Crystal record: TaFeCo4 (F-43m)

This crystal was derived from HfFeCo4 (F-43m) by replacing Hf by Ta.

The geometry is from PBEsol (our DFT code, 420 eV cutoff) under symmetry constraints. Single-point runs followed with the hybrid HSE06 (our DFT code). Values from the machine-learned potential PET-OMat-S and r2SCAN (our DFT code) follow a separate relaxation.

Computing times, on virtual CPUs of a shared AMD EPYC server
Method | k-points | One run
PBEsol (our DFT code) | 10×10×10 | 58 s on 1 CPU
r2SCAN (our DFT code) | 10×10×10 | 50 s on 1 CPU
SCAN+rVV10 (VASP) | 10×10×10 | not given
HSE06 (our DFT code) | 8×8×8 | 2.8 min on 8 CPUs
HISS (our DFT code) | 8×8×8 | 79 s on 8 CPUs
PET-OMat-S | n/a | under 1 s on 1 CPU
PBEsol+DMFT (w2dynamics) | 16×16×16 | not given
One run is the wall time to compute the 6-atom cell from scratch, at fixed geometry with those k-points, plus any analysis of its bands, orbitals and charges, which differs between methods. DMFT's k-points and times are for primitive cells, which can have fewer atoms, and one run covers its bands and all the iterations of its loop.

HSE06 tends to make a metal's bands too wide and its moments too large, so a GGA is often nearer to measurement. The density of states is a broadened average over interpolated bands, and can be 20% or more from the value at the Fermi level itself. The spins were started parallel, and another order may lie lower.

The crystal is cubic (F-43m). Its primitive cell in extended XYZ format, in Å:
6
Lattice="0 3.2615 3.2615 3.2615 0 3.2615 3.2615 3.2615 0" pbc="T T T"
Fe 4.892 4.892 4.892
Co 4.073 2.45 4.073
Co 4.073 4.073 2.45
Co 2.45 2.45 2.45
Co 2.45 4.073 4.073
Ta 0 0 0

Formation energy (eV/atom): PBEsol gives −0.125, PET-OMat-S gives −0.100
Spin moment per atom (μB): PBEsol gives 1.05, HSE06 gives 1.54, r2SCAN gives 1.45
Volume per atom (Å³): PBEsol gives 11.56, PET-OMat-S gives 12.16
Bulk modulus (GPa): PET-OMat-S gives 184
Density of states at E_F (states/eV per atom): PBEsol gives 1.31, HSE06 gives 0.32, r2SCAN gives 0.99

It has no band gap in PBEsol, and the states at the Fermi level are mainly Co d. It has none in HSE06 or HISS either. Dynamical mean-field theory (PBEsol+DMFT in w2dynamics; U = 7.3 eV and J = 0.88 eV on Co d; U = 6.6 eV and J = 0.82 eV on Fe d) describes the paramagnet at 600 K. Such results depend on U and J. The paramagnet is a bad metal, in which d electrons of Fe scatter too strongly to form quasiparticles, so it has no mass enhancement. It has unscreened d moments of up to 2.3 μB.

At 0 K, PET-OMat-S finds no imaginary vibration in a supercell of 48 atoms.